Computed properties of NiZnGa4 (C2/m)

The starting structure is that of Al2Cu (I4/mmm), with Cu replaced by equal parts of Ni and Zn and Al replaced by Ga in one ordered arrangement.

Method
The geometry is from PBEsol (Quantum ESPRESSO, 50 Ry cutoff) under symmetry constraints. Values from the machine-learned potential PET-OMat-S follow a separate relaxation.

Computing times, on virtual CPUs of a shared server
Method | k-points | One run
PBEsol (Quantum ESPRESSO) | 10×10×5 | 7 min on 8 CPUs
PET-OMat-S | n/a | under 1 s on 1 CPU
One run is the wall time to compute the 6-atom cell from scratch, at fixed geometry with those k-points, plus any analysis of its bands, orbitals and charges, which differs between methods.

The relaxed crystal lies within 0.1 Å of the higher symmetry R-3m. In a test of crystals so near a higher symmetry, about one in twenty had stopped over 1 meV per atom short of its minimum. The density of states is a broadened average over interpolated bands, and can be 20% or more from the value at the Fermi level itself. The properties listed below are for a state with no moment on Ni.

Structure
data_NiZnGa4
_symmetry_space_group_name_H-M 'C2/m'
_symmetry_Int_Tables_number 12
_cell_length_a 7.063
_cell_length_b 4.056
_cell_length_c 7.147
_cell_angle_alpha 90
_cell_angle_beta 109.7
_cell_angle_gamma 90
loop_
_atom_site_label
_atom_site_fract_x
_atom_site_fract_y
_atom_site_fract_z
Ni1 0 0 0.5
Zn1 0 0.5 0
Ga1 0.1182 0 0.8526
Ga2 0.3686 0 0.6054

Stability
At 0 K, PET-OMat-S finds no imaginary vibration in a supercell of 24 atoms.

Properties
Formation energy (eV/atom): PBEsol gives −0.168, PET-OMat-S gives −0.157
Volume per atom (Å³): PBEsol gives 16.06, PET-OMat-S gives 17.06
Bulk modulus (GPa): PET-OMat-S gives 71
Density of states at E_F (states/eV per atom): PBEsol gives 0.31

It has no band gap in PBEsol.